TiMnTe4 (C2/m)

The starting structure is a calculated one from the Alexandria database (agm003742409).

How was it computed?
Structure relaxed by r2SCAN+rVV10 in the program VASP. Also run on that structure: the hybrid HSE06 (VASP). Relaxed separately: rev-vdW-DF2 (VASP).

Computing times, on virtual CPUs of a shared Intel Xeon server
Method | k-points | One run
r2SCAN+rVV10 (VASP) | 10×7×10 | not given
rev-vdW-DF2 (VASP) | 10×7×10 | not given
MS0 (VASP) | 10×7×10 | not given
HSE06 (VASP) | 8×6×8 | not given
PBEsol+DMFT (w2dynamics) | 10×6×10 | 18 min on 8 CPUs
One run is the wall time to compute the 6-atom cell from scratch, at fixed geometry with those k-points, plus any analysis of its bands, orbitals and charges, which differs between methods. HSE06 (VASP) takes its exact exchange from every second k-point along each axis. DMFT's k-points and times are for primitive cells, which can have fewer atoms, and one run covers its bands and all the iterations of its loop.

r2SCAN+rVV10 tends to overstate a metal's moments. The formation energy's elemental references include antiferromagnetic fcc Mn. HSE06 tends to make a metal's bands too wide and its moments too large, so a GGA is often nearer to measurement. The density of states is a broadened average over interpolated bands, and can be 20% or more from the value at the Fermi level itself. The spins were started parallel, and another order may lie lower. The k-mesh alone can make changes of about 3% in the density of states, so its trend here is hardly resolved.

What does the calculation predict?
Property | Method and value
Formation energy (eV/atom) | r2SCAN+rVV10 gives −0.600, rev-vdW-DF2 gives −0.427
Spin moment per atom (μB) | r2SCAN+rVV10 gives 0.56, HSE06 gives 0.55, rev-vdW-DF2 gives 0.46
Volume per atom (Å³) | r2SCAN+rVV10 gives 27.22, rev-vdW-DF2 gives 25.96
Density of states at E_F (states/eV per atom) | r2SCAN+rVV10 gives 0.40, HSE06 gives 0.30, rev-vdW-DF2 gives 0.63

It has no band gap in r2SCAN+rVV10, and the states at the Fermi level are mainly Te p and Ti d. It has none in HSE06 either. Dynamical mean-field theory (PBEsol+DMFT in w2dynamics; U = 6 eV and J = 0.76 eV on Mn d; U = 3.7 eV and J = 0.57 eV on Ti d; a static U of 2 eV on Te p) describes the paramagnet at 600 K. Such results depend on U and J, and some true Mott insulators stay metals. The paramagnet is a bad metal, in which d electrons of Mn scatter too strongly to form quasiparticles, so it has no mass enhancement. It has unscreened d moments of up to 3.4 μB.

Where are the atoms?
The crystal is monoclinic (C2/m). Its primitive cell in fractional coordinates:
a, b, c = 3.854, 6.608, 7.453 Å; α, β, γ = 116.04°, 104.98°, 90°
Ti 0.5 0.5 0
Mn 0 0 0
Te 0.1273 0.4561 0.2547
Te 0.8727 0.5439 0.7453
Te 0.3731 0.039 0.7461
Te 0.6269 0.961 0.2539